Relaxed structures: NaMgF3

The crystal structure of NaMgF3 was changed from Pnma to Pm-3m, Cmcm or Cmc21. The composition was held, and the atoms and the lattice relaxed within each structure's symmetry.

NaMgF3 (Pnma), relaxed in PBEsol+D3 (SIESTA):
{"group": "Pnma", "cell": {"a": 5.499, "b": 7.69, "c": 5.384}, "sites": [["F", "4c", 0.0325, 0.75, 0.593], ["F", "8d", 0.2029, 0.5489, 0.2006], ["Mg", "4b", 0, 0, 0.5], ["Na", "4c", 0.0438, 0.25, 0.9899]]}

NaMgF3 (Pm-3m), unstable to distortion according to a learned potential, relaxed in r2SCAN (our DFT code):
{"group": "Pm-3m", "cell": {"a": 3.887}, "sites": [["F", "3c", 0, 0.5, 0.5], ["Mg", "1b", 0.5, 0.5, 0.5], ["Na", "1a", 0, 0, 0]]}

NaMgF3 (Pm-3m), unstable to distortion according to a learned potential, relaxed in r2SCAN+rVV10 (our DFT code):
{"group": "Pm-3m", "cell": {"a": 3.873}, "sites": [["F", "3c", 0, 0.5, 0.5], ["Mg", "1b", 0.5, 0.5, 0.5], ["Na", "1a", 0, 0, 0]]}

NaMgF3 (Pm-3m), unstable to distortion according to a learned potential, relaxed in PBEsol+D3 (SIESTA):
{"group": "Pm-3m", "cell": {"a": 3.924}, "sites": [["F", "3c", 0, 0.5, 0.5], ["Mg", "1b", 0.5, 0.5, 0.5], ["Na", "1a", 0, 0, 0]]}

NaMgF3 (Cmcm), started as Cmcm, relaxed in r2SCAN (our DFT code):
{"group": "Cmcm", "cell": {"a": 2.987, "b": 9.966, "c": 7.326}, "sites": [["F", "4c", 0, 0.0719, 0.25], ["F", "8f", 0, 0.3728, 0.0578], ["Mg", "4a", 0, 0, 0], ["Na", "4c", 0, 0.2561, 0.75]]}

NaMgF3 (Cmcm), started as Cmcm, relaxed in r2SCAN+rVV10 (our DFT code):
{"group": "Cmcm", "cell": {"a": 2.975, "b": 9.893, "c": 7.301}, "sites": [["F", "4c", 0, 0.072, 0.25], ["F", "8f", 0, 0.372, 0.0581], ["Mg", "4a", 0, 0, 0], ["Na", "4c", 0, 0.2556, 0.75]]}

NaMgF3 (Cmcm), started as Cmcm, relaxed in PBEsol+D3 (SIESTA):
{"group": "Cmcm", "cell": {"a": 2.988, "b": 10.02, "c": 7.366}, "sites": [["F", "4c", 0, 0.0731, 0.25], ["F", "8f", 0, 0.3719, 0.0583], ["Mg", "4a", 0, 0, 0], ["Na", "4c", 0, 0.2548, 0.75]]}
